Relaxed structures: MgRh4ZnGa2

The Mg and Ga atoms of MgRh4ZnGa2 were arranged in different patterns on the sites that they share. All patterns used one cell of 16 atoms with 6 of these sites, and the atoms and the lattice relaxed.

MgRh4ZnGa2 (P4/mmm), P4/mmm order with 100% unlike pairs, relaxed in r2SCAN (VASP):
{"group": "P4/mmm", "cell": {"a": 4.253, "c": 6.024}, "sites": [["Ga", "1b", 0, 0, 0.5], ["Ga", "1c", 0.5, 0.5, 0], ["Mg", "1a", 0, 0, 0], ["Rh", "4i", 0, 0.5, 0.2552], ["Zn", "1d", 0.5, 0.5, 0.5]]}

MgRh4ZnGa2 (P4/mmm), P4/mmm order with 100% unlike pairs, relaxed in PBEsol (Quantum ESPRESSO):
{"group": "P4/mmm", "cell": {"a": 4.236, "c": 6.001}, "sites": [["Ga", "1b", 0, 0, 0.5], ["Ga", "1c", 0.5, 0.5, 0], ["Mg", "1a", 0, 0, 0], ["Rh", "4i", 0, 0.5, 0.2558], ["Zn", "1d", 0.5, 0.5, 0.5]]}

MgRh4ZnGa2 (P4/mmm), P4/mmm order with 67% unlike pairs, relaxed in r2SCAN (VASP):
{"group": "P4/mmm", "cell": {"a": 4.256, "c": 6.025}, "sites": [["Ga", "1a", 0, 0, 0], ["Ga", "1b", 0, 0, 0.5], ["Mg", "1c", 0.5, 0.5, 0], ["Rh", "4i", 0, 0.5, 0.2551], ["Zn", "1d", 0.5, 0.5, 0.5]]}

MgRh4ZnGa2 (P4/mmm), P4/mmm order with 67% unlike pairs, relaxed in PBEsol (Quantum ESPRESSO):
{"group": "P4/mmm", "cell": {"a": 4.239, "c": 6.0}, "sites": [["Ga", "1a", 0, 0, 0], ["Ga", "1b", 0, 0, 0.5], ["Mg", "1c", 0.5, 0.5, 0], ["Rh", "4i", 0, 0.5, 0.2558], ["Zn", "1d", 0.5, 0.5, 0.5]]}

MgRh4ZnGa2 (I-4m2), relaxed in PBEsol (Quantum ESPRESSO):
{"group": "I-4m2", "cell": {"a": 6.004, "c": 11.989}, "sites": [["Ga", "2b", 0, 0, 0.5], ["Ga", "2d", 0, 0.5, 0.75], ["Ga", "4e", 0, 0, 0.2431], ["Mg", "2a", 0, 0, 0], ["Mg", "2c", 0, 0.5, 0.25], ["Rh", "16j", 0.2385, 0.2497, 0.6261], ["Zn", "4f", 0, 0.5, 0.0064]]}

MgRh4ZnGa2 (P4/mmm), P4/mmm order with 33% unlike pairs, relaxed in r2SCAN (VASP):
{"group": "P4/mmm", "cell": {"a": 4.251, "c": 6.058}, "sites": [["Ga", "1a", 0, 0, 0], ["Ga", "1c", 0.5, 0.5, 0], ["Mg", "1b", 0, 0, 0.5], ["Rh", "4i", 0, 0.5, 0.2394], ["Zn", "1d", 0.5, 0.5, 0.5]]}

MgRh4ZnGa2 (P4/mmm), P4/mmm order with 33% unlike pairs, relaxed in PBEsol (Quantum ESPRESSO):
{"group": "P4/mmm", "cell": {"a": 4.234, "c": 6.037}, "sites": [["Ga", "1a", 0, 0, 0], ["Ga", "1c", 0.5, 0.5, 0], ["Mg", "1b", 0, 0, 0.5], ["Rh", "4i", 0, 0.5, 0.2394], ["Zn", "1d", 0.5, 0.5, 0.5]]}
